Magnetic moments of Nd2Co2Pt6As (Amm2)

The starting structure is that of Ce2Pt8P (Amm2), with Ce replaced by Nd, the Pt on one of its sites replaced by Co, and P replaced by As.

Method
VASP relaxed the atoms and the lattice in PBE, with PBE PAW potentials (Co, As, Nd_3, Pt), a 520 eV cutoff, Gaussian smearing of 0.1 eV and 6×5×5 k-points along the computed cell's own vectors. The spins are collinear and spin–orbit coupling is left out, so no moment has an orbital part. An atom's moment is the part within a sphere round it, so the atoms' moments needn't add up to the cell's. In a test, such moments on V to Ni lay typically 0.2 to 0.4 μB from measured ordered moments. In a test, a search of spin orders like the one below ended with antiparallel spins for three in four known antiferromagnets, and with parallel ones for seven in eight ferromagnets.

Computing times, on virtual CPUs of a shared server
Method | k-points | Work | Runs | Total CPU time
PBE (VASP) | 6×5×5 | 1 cell of 11 atoms, relaxed | 6 | 5.5 h
A total includes any relaxation, mostly from another method's geometry, and further runs for band edges, spin states, other properties or references, whose cells and meshes can differ.

The 4f electrons of Nd are frozen in the core, as in Nd³⁺, so no computed moment includes theirs. By Hund's rules the free ion has 3.27 μB, from spin and orbit together, and a crystal's field can lower that. The PBE formation energy is against the pure elements, each relaxed by the same method, and has no fitted corrections. In a test on known compounds, such values lay typically 0.05 eV per atom from measured enthalpies, and over 0.18 in one case of ten. It doesn't show whether the crystal is stable against other compounds.

Structure
The crystal is orthorhombic (Amm2). Its 11-atom cell in JSON:
{"lattice_angstrom": [[4.2783, 0.0, 0.0], [0.0, 8.979, 2.6113], [0.0, -8.979, 2.6113]], "species": ["Co", "Co", "As", "Nd", "Nd", "Pt", "Pt", "Pt", "Pt", "Pt", "Pt"], "fractional": [[0.0, 0.9938, 0.4928], [0.0, 0.4928, 0.9938], [0.0, 0.2146, 0.2146], [0.5, 0.3786, 0.6193], [0.5, 0.6193, 0.3786], [0.0, 0.8711, 0.114], [0.0, 0.114, 0.8711], [0.5, 0.7799, 0.2089], [0.5, 0.2089, 0.7799], [0.5, 0.9842, 0.9842], [0.0, 0.6564, 0.6564]]}

Spin moments in μB, without the 4f electrons of Nd, in the same order of atoms:
PBE: 1.62 1.62 −0.02 −0.05 −0.05 0.04 0.04 0.16 0.16 0.00 −0.02

Results
Property | Method and value
Net spin moment of the 11-atom cell, without the 4f electrons of Nd | PBE gives 3.33 μB
Formation energy | PBE gives −0.659 eV/atom
Volume | PBE gives 18.24 Å³ per atom

In PBE the state given has parallel spins, and no gap or one of under 0.1 eV. Its spins started with sizes of 2.5 μB on Co. The crystal was first relaxed from a start with parallel spins, and two other patterns of signs were then tried at that geometry. The first state is the one given. The nearest other had antiparallel spins that cancel, and lay 4 meV per atom of Co above it. So small a difference leaves the true order open. The relaxation kept the symmetry of the atoms and their starting spins. Any distortions of under 0.02 Å were then averaged out.